Relaxed structures: VRu2

Biaxial strain was applied to VRu2 in the (100) plane. Positive strain is tensile. The atoms and the rest of the lattice relaxed, so that the only stress is the imposed one.

VRu2 (Immm), relaxed in OFR2 (VASP):
{"group": "Immm", "cell": {"a": 2.697, "b": 3.683, "c": 8.09}, "sites": [["Ru", "4i", 0, 0, 0.3354], ["V", "2a", 0, 0, 0]]}

VRu2 (Immm), -1.6% biaxial strain in the (100) plane, relaxed in r2SCAN (our DFT code):
{"group": "Immm", "cell": {"a": 2.758, "b": 3.617, "c": 7.998}, "sites": [["Ru", "4i", 0, 0, 0.3356], ["V", "2a", 0, 0, 0]]}

VRu2 (Immm), -1.6% biaxial strain in the (100) plane, relaxed in PBEsol (our DFT code):
{"group": "Immm", "cell": {"a": 2.725, "b": 3.636, "c": 7.918}, "sites": [["Ru", "4i", 0, 0, 0.3346], ["V", "2a", 0, 0, 0]]}

VRu2 (Immm), -1.6% biaxial strain in the (100) plane, relaxed in OFR2 (VASP):
{"group": "Immm", "cell": {"a": 2.742, "b": 3.624, "c": 7.96}, "sites": [["Ru", "4i", 0, 0, 0.3352], ["V", "2a", 0, 0, 0]]}

VRu2 (Immm), -0.8% biaxial strain in the (100) plane, relaxed in r2SCAN (our DFT code):
{"group": "Immm", "cell": {"a": 2.733, "b": 3.646, "c": 8.063}, "sites": [["Ru", "4i", 0, 0, 0.3358], ["V", "2a", 0, 0, 0]]}

VRu2 (Immm), -0.8% biaxial strain in the (100) plane, relaxed in PBEsol (our DFT code):
{"group": "Immm", "cell": {"a": 2.703, "b": 3.666, "c": 7.982}, "sites": [["Ru", "4i", 0, 0, 0.3348], ["V", "2a", 0, 0, 0]]}

VRu2 (Immm), -0.8% biaxial strain in the (100) plane, relaxed in OFR2 (VASP):
{"group": "Immm", "cell": {"a": 2.719, "b": 3.653, "c": 8.025}, "sites": [["Ru", "4i", 0, 0, 0.3353], ["V", "2a", 0, 0, 0]]}

VRu2 (Immm), +0.8% biaxial strain in the (100) plane, relaxed in r2SCAN (our DFT code):
{"group": "Immm", "cell": {"a": 2.691, "b": 3.705, "c": 8.193}, "sites": [["Ru", "4i", 0, 0, 0.3359], ["V", "2a", 0, 0, 0]]}

VRu2 (Immm), +0.8% biaxial strain in the (100) plane, relaxed in PBEsol (our DFT code):
{"group": "Immm", "cell": {"a": 2.666, "b": 3.725, "c": 8.111}, "sites": [["Ru", "4i", 0, 0, 0.3346], ["V", "2a", 0, 0, 0]]}

VRu2 (Immm), +0.8% biaxial strain in the (100) plane, relaxed in OFR2 (VASP):
{"group": "Immm", "cell": {"a": 2.679, "b": 3.712, "c": 8.155}, "sites": [["Ru", "4i", 0, 0, 0.3353], ["V", "2a", 0, 0, 0]]}

VRu2 (Immm), +1.6% biaxial strain in the (100) plane, relaxed in r2SCAN (our DFT code):
{"group": "Immm", "cell": {"a": 2.674, "b": 3.735, "c": 8.258}, "sites": [["Ru", "4i", 0, 0, 0.3358], ["V", "2a", 0, 0, 0]]}

VRu2 (Immm), +1.6% biaxial strain in the (100) plane, relaxed in PBEsol (our DFT code):
{"group": "Immm", "cell": {"a": 2.651, "b": 3.754, "c": 8.175}, "sites": [["Ru", "4i", 0, 0, 0.3344], ["V", "2a", 0, 0, 0]]}

VRu2 (Immm), +1.6% biaxial strain in the (100) plane, relaxed in OFR2 (VASP):
{"group": "Immm", "cell": {"a": 2.663, "b": 3.741, "c": 8.219}, "sites": [["Ru", "4i", 0, 0, 0.3352], ["V", "2a", 0, 0, 0]]}

VRu2 (Immm), +1.6% biaxial strain in the (100) plane, other dimensions held, relaxed in r2SCAN (our DFT code):
{"group": "Immm", "cell": {"a": 2.711, "b": 3.735, "c": 8.258}, "sites": [["Ru", "4i", 0, 0, 0.336], ["V", "2a", 0, 0, 0]]}

VRu2 (Immm), +1.6% biaxial strain in the (100) plane, other dimensions held, relaxed in PBEsol (our DFT code):
{"group": "Immm", "cell": {"a": 2.683, "b": 3.754, "c": 8.175}, "sites": [["Ru", "4i", 0, 0, 0.3345], ["V", "2a", 0, 0, 0]]}

VRu2 (Immm), +1.6% biaxial strain in the (100) plane, other dimensions held, relaxed in OFR2 (VASP):
{"group": "Immm", "cell": {"a": 2.697, "b": 3.741, "c": 8.219}, "sites": [["Ru", "4i", 0, 0, 0.3353], ["V", "2a", 0, 0, 0]]}
